Relaxed structures: HfCr2

In HfCr2, every Hf atom was replaced by Sc, Ti, Zr or Ta. Each began in the structure of HfCr2, and the atoms and the lattice relaxed within its symmetry.

HfCr2 (P63/mmc), relaxed in WC (Quantum ESPRESSO):
{"group": "P6_3/mmc", "cell": {"a": 4.994, "c": 7.999}, "sites": [["Cr", "2a", 0, 0, 0], ["Cr", "6h", 0.1684, 0.3368, 0.75], ["Hf", "4f", "1/3", "2/3", 0.0604]]}

ScCr2 (P63/mmc), relaxed in PBEsol (our DFT code):
{"group": "P6_3/mmc", "cell": {"a": 4.985, "c": 7.993}, "sites": [["Cr", "2a", 0, 0, 0], ["Cr", "6h", 0.1699, 0.3398, 0.75], ["Sc", "4f", "1/3", "2/3", 0.0623]]}

ScCr2 (P63/mmc), relaxed in WC (Quantum ESPRESSO):
{"group": "P6_3/mmc", "cell": {"a": 4.989, "c": 7.998}, "sites": [["Cr", "2a", 0, 0, 0], ["Cr", "6h", 0.17, 0.3399, 0.75], ["Sc", "4f", "1/3", "2/3", 0.0623]]}

ZrCr2 (P63/mmc), relaxed in r2SCAN (our DFT code):
{"group": "P6_3/mmc", "cell": {"a": 5.074, "c": 8.06}, "sites": [["Cr", "2a", 0, 0, 0], ["Cr", "6h", 0.1672, 0.3343, 0.75], ["Zr", "4f", "1/3", "2/3", 0.0598]]}

ZrCr2 (P63/mmc), relaxed in PBEsol (our DFT code):
{"group": "P6_3/mmc", "cell": {"a": 5.036, "c": 7.983}, "sites": [["Cr", "2a", 0, 0, 0], ["Cr", "6h", 0.1673, 0.3347, 0.75], ["Zr", "4f", "1/3", "2/3", 0.0599]]}

TiCr2 (P63/mmc), held on the lattice of HfCr2, relaxed in r2SCAN (our DFT code):
{"group": "P6_3/mmc", "cell": {"a": 5.019, "c": 8.057}, "sites": [["Cr", "2a", 0, 0, 0], ["Cr", "6h", 0.1695, 0.3391, 0.75], ["Ti", "4f", "1/3", "2/3", 0.0601]]}

TiCr2 (P63/mmc), held on the lattice of HfCr2, relaxed in PBEsol (our DFT code):
{"group": "P6_3/mmc", "cell": {"a": 4.988, "c": 7.99}, "sites": [["Cr", "2a", 0, 0, 0], ["Cr", "6h", 0.1695, 0.3391, 0.75], ["Ti", "4f", "1/3", "2/3", 0.0601]]}
